Relaxed structures: Ca5Ga

Films of Ca5Ga were cut with (110) or (101) faces. Each has the bulk's composition, and bare surfaces. The in-plane lattice was held at the bulk's, and all atoms relaxed.

Ca5Ga (P4/mmm), relaxed in PBEsol (GPAW):
{"group": "P4/mmm", "cell": {"a": 3.736, "c": 14.908}, "sites": [["Ca", "1a", 0, 0, 0], ["Ca", "2g", 0, 0, 0.3837], ["Ca", "2h", 0.5, 0.5, 0.1896], ["Ga", "1d", 0.5, 0.5, 0.5]]}

The (110) surface of Ca5Ga (P4/mmm), 10.6 Å film, relaxed in PBEsol (GPAW):
24
Lattice="14.9089 0 0 0 5.284 0 0 0 20.9166" pbc="T T F"
Ca 2.855 0 6.43
Ca 12.054 0 6.43
Ca 0 2.642 6.373
Ca 5.688 2.642 6.559
Ca 9.221 2.642 6.559
Ga 7.454 0 6.722
Ca 0 0 9.061
Ca 2.762 2.642 9.087
Ga 7.454 2.642 9.069
Ca 12.147 2.642 9.087
Ca 5.655 0 9.189
Ca 9.254 0 9.189
Ca 5.655 2.642 11.728
Ca 9.254 2.642 11.728
Ca 2.762 0 11.83
Ga 7.454 0 11.847
Ca 12.147 0 11.83
Ca 0 2.642 11.856
Ga 7.454 2.642 14.195
Ca 5.688 0 14.357
Ca 9.221 0 14.357
Ca 0 0 14.544
Ca 2.855 2.642 14.486
Ca 12.054 2.642 14.486

The (101) surface of Ca5Ga (P4/mmm), 10.9 Å film, relaxed in PBEsol (GPAW):
18
Lattice="15.3699 0 0 0 3.7363 0 0 0 23.021" pbc="T T F"
Ca 7.99 0 6.426
Ca 3.13 1.868 6.813
Ca 14.945 0 7.864
Ga 6.144 1.868 7.908
Ca 11.311 1.868 8.701
Ca 4.45 0 9.578
Ca 7.938 0 9.939
Ca 1.388 1.868 10.594
Ca 13.558 0 11.511
Ga 5.873 1.868 11.511
Ca 10.357 1.868 12.427
Ca 3.807 0 13.082
Ca 7.296 0 13.443
Ca 0.434 1.868 14.32
Ga 5.602 1.868 15.113
Ca 12.17 0 15.157
Ca 8.615 1.868 16.208
Ca 3.755 0 16.595
